Relaxed structures: MgSi2

In MgSi2, a fraction x of the Mg atoms was replaced by Al. Every composition used one cell of 12 atoms with 4 of these sites, and the atoms and the lattice relaxed.

MgAlSi4 (P2/m), relaxed in PBEsol (VASP):
{"group": "P2/m", "cell": {"a": 5.121, "b": 3.673, "c": 6.292, "beta": 113.21}, "sites": [["Al", "1e", 0.5, 0.5, 0], ["Mg", "1c", 0, 0, 0.5], ["Si", "2m", 0.4061, 0, 0.2897], ["Si", "2n", 0.0815, 0.5, 0.202]]}

AlSi2 (R-3m), relaxed in PBEsol (VASP):
{"group": "R-3m", "cell": {"a": 3.635, "c": 13.571}, "sites": [["Al", "3b", 0, 0, 0.5], ["Si", "6c", 0, 0, 0.2891]]}
